Relaxed structures: Ge2SiN4

In Ge2SiN4, one Si atom in 4 was replaced by Al or Ga. All runs used one cell of 28 atoms, in which the atoms and the lattice relaxed.

Al substituting for Si in Ge2SiN4 (Imma), 1 in 4, spin-polarized, relaxed in PBEsol (VASP):
{"group": "P2/m", "cell": {"a": 5.718, "b": 5.727, "c": 8.098, "beta": 90.37}, "sites": [["Al", "1b", 0, 0.5, 0], ["Ge", "2m", 0.2563, 0, 0.8743], ["Ge", "2n", 0.2489, 0.5, 0.6248], ["Ge", "4o", 0.2482, 0.2499, 0.2489], ["N", "2m", 0.0109, 0, 0.2655], ["N", "2m", 0.4856, 0, 0.2684], ["N", "2n", 0.0158, 0.5, 0.2444], ["N", "2n", 0.4869, 0.5, 0.2352], ["N", "4o", 0.2508, 0.223, 0.4955], ["N", "4o", 0.2596, 0.2691, 0.0058], ["Si", "1c", 0, 0, 0.5], ["Si", "1e", 0.5, 0.5, 0], ["Si", "1g", 0.5, 0, 0.5]]}

Ga substituting for Si in Ge2SiN4 (Imma), 1 in 4, relaxed in PBEsol (VASP):
{"group": "P2/m", "cell": {"a": 5.716, "b": 5.758, "c": 8.125, "beta": 90.28}, "sites": [["Ga", "1b", 0, 0.5, 0], ["Ge", "2m", 0.2564, 0, 0.8714], ["Ge", "2n", 0.2495, 0.5, 0.6241], ["Ge", "4o", 0.2504, 0.2496, 0.2512], ["N", "2m", 0.0124, 0, 0.2654], ["N", "2m", 0.4852, 0, 0.2698], ["N", "2n", 0.0198, 0.5, 0.249], ["N", "2n", 0.4875, 0.5, 0.2349], ["N", "4o", 0.251, 0.2227, 0.496], ["N", "4o", 0.2657, 0.2652, 0.0068], ["Si", "1c", 0, 0, 0.5], ["Si", "1e", 0.5, 0.5, 0], ["Si", "1g", 0.5, 0, 0.5]]}
